NaTiSe2 (I-4m2)

NaTiSe2 was modelled from KMnTe2 (I-4m2) by replacing Te by Se, then replacing K by Na, then replacing Mn by Ti.

Method
Our DFT code relaxed the cell in PBEsol, with our DFT code's soft PAW datasets, plane waves to 420 eV, Gaussian smearing of 0.1 eV. That geometry also served for LDA+SOC (VASP). A copy was also relaxed with the machine-learned potential MACE-MPA-0.

Computing times, on virtual CPUs of a shared Intel Xeon server
Method | k-points | One run
PBEsol (our DFT code) | 9×9×9 | 3.9 min on 1 CPU
LDA+SOC (VASP) | 9×9×9 | not given
r2SCAN (our DFT code) | 9×9×9 | 2.4 min on 1 CPU
SCAN+rVV10 (VASP) | 9×9×9 | not given
HSE06 (our DFT code) | 7×7×7 | 4.6 min on 6 CPUs
RPA@PBEsol (VASP) | n/a | not given
MACE-MPA-0 | n/a | under 1 s on 1 CPU
PBEsol+DMFT (w2dynamics) | 10×10×10 | not given
One run is the wall time to compute the 4-atom cell from scratch, at fixed geometry with those k-points, plus any analysis of its bands, orbitals and charges, which differs between methods. The RPA's time for a cell covers about twenty starts of its program, on the primitive cell and several k-meshes, which count as one run. DMFT's k-points and times are for primitive cells, which can have fewer atoms, and one run covers its bands and all the iterations of its loop.

A machine-learned potential finds that this structure, once disturbed, distorts and gains at least 211 meV per atom. The density of states is a broadened average over interpolated bands, and can be 20% or more from the value at the Fermi level itself. Bulk NaTiSe2 was computed with parallel spins. At its relaxed geometry under PBEsol, the lower of two antiparallel starts ends within 15 meV per magnetic atom, so the true order is left open.

Properties
Property | Method and value
Formation energy (eV/atom) | PBEsol gives −0.950, MACE-MPA-0 gives −0.997
Spin moment per atom (μB) | PBEsol gives 0.24, LDA+SOC gives 0.18
Volume per atom (Å³) | PBEsol gives 23.59, MACE-MPA-0 gives 24.67
Bulk modulus (GPa) | PBEsol gives 35
Density of states at E_F (states/eV per atom) | PBEsol gives 0.57, LDA+SOC gives 0.75
Shear modulus (GPa) | PBEsol gives 7

It has no band gap in PBEsol, and the states at the Fermi level are mainly Ti d. Dynamical mean-field theory (PBEsol+DMFT in w2dynamics; U = 3.7 eV and J = 0.57 eV on Ti d; a static U of 3 eV on Se p) describes the paramagnet at 600 K. Such results depend on U and J, and some true Mott insulators stay metals. The paramagnet is a Fermi liquid. It has a mass enhancement of 1.5 and no large unscreened d moment.

Stability
At 0 K, PBEsol finds no imaginary vibration at the zone centre, though r2SCAN in our DFT code finds almost no stiffness against one strain. The RPA's numerical error is about 5 meV per atom in a crystal with a clear gap and 15 in one without (40 in a magnetic metal), or at times three times that, so it doesn't resolve smaller differences. In RPA@PBEsol (VASP), at the PBEsol geometry and so with some strain energy, this crystal's formation energy from the elements is −1.074 eV/atom.

Structure
{"space_group": "I-4m2 (No. 119)", "abc_angstrom": [3.782, 3.782, 13.195], "angles": [90, 90, 90], "sites": [["Na", "2a", 0, 0, 0], ["Ti", "2c", 0, 0.5, 0.25], ["Se", "4e", 0, 0, 0.3666]]}